Relaxed structures: PbO

In PbO, every Pb atom was replaced by Ge, Sr, Sn or Ba. Each began in the structure of PbO, and the atoms and the lattice relaxed within its symmetry.

GeO (P4/nmm), relaxed in r2SCAN+rVV10 (VASP):
{"group": "P4/nmm", "origin": 2, "cell": {"a": 3.554, "c": 4.302}, "sites": [["Ge", "2c", 0.25, 0.25, 0.7607], ["O", "2a", 0.25, 0.75, 0]]}

GeO (P4/nmm), relaxed in LDA (GPAW):
{"group": "P4/nmm", "origin": 2, "cell": {"a": 3.53, "c": 4.182}, "sites": [["Ge", "2c", 0.25, 0.25, 0.7546], ["O", "2a", 0.25, 0.75, 0]]}

SrO (P4/nmm), unstable to distortion according to a learned potential, relaxed in r2SCAN+rVV10 (VASP):
{"group": "P4/nmm", "origin": 2, "cell": {"a": 4.409, "c": 3.347}, "sites": [["O", "2a", 0.25, 0.75, 0], ["Sr", "2c", 0.25, 0.25, 0.6789]]}

SrO (P4/nmm), unstable to distortion according to a learned potential, relaxed in LDA (GPAW):
{"group": "P4/nmm", "origin": 2, "cell": {"a": 4.334, "c": 3.296}, "sites": [["O", "2a", 0.25, 0.75, 0], ["Sr", "2c", 0.25, 0.25, 0.6785]]}

SnO (P4/nmm), relaxed in LDA (GPAW):
{"group": "P4/nmm", "origin": 2, "cell": {"a": 3.751, "c": 4.633}, "sites": [["O", "2a", 0.25, 0.75, 0], ["Sn", "2c", 0.25, 0.25, 0.7528]]}

BaO (P4/nmm), unstable to distortion according to a learned potential, relaxed in LDA (GPAW):
{"group": "P4/nmm", "origin": 2, "cell": {"a": 4.592, "c": 3.638}, "sites": [["Ba", "2c", 0.25, 0.25, 0.6922], ["O", "2a", 0.25, 0.75, 0]]}

SnO (P4/nmm), held on the lattice of PbO, relaxed in r2SCAN+rVV10 (VASP):
{"group": "P4/nmm", "origin": 2, "cell": {"a": 3.991, "c": 4.989}, "sites": [["O", "2a", 0.25, 0.75, 0], ["Sn", "2c", 0.25, 0.25, 0.7798]]}

SnO (P4/nmm), held on the lattice of PbO, relaxed in LDA (GPAW):
{"group": "P4/nmm", "origin": 2, "cell": {"a": 3.927, "c": 4.881}, "sites": [["O", "2a", 0.25, 0.75, 0], ["Sn", "2c", 0.25, 0.25, 0.7754]]}
